Relaxed structures: Ag

One point defect at a time was put into pure Ag: Ag vacancy; Ag interstitial; N interstitial. The perfect cell has 27 atoms. Its lattice was held, and the atoms relaxed.

A neutral Ag interstitial in Ag (Fm-3m), 27-atom cell, relaxed in PBE (VASP):
{"group": "Fm-3m", "cell": {"a": 12.438}, "sites": [["Ag", "4a", 0, 0, 0], ["Ag", "4b", 0, 0, 0.5], ["Ag", "24e", 0, 0, 0.3007], ["Ag", "32f", 0.1658, 0.1658, 0.3342], ["Ag", "48h", 0, 0.1682, 0.1682]]}
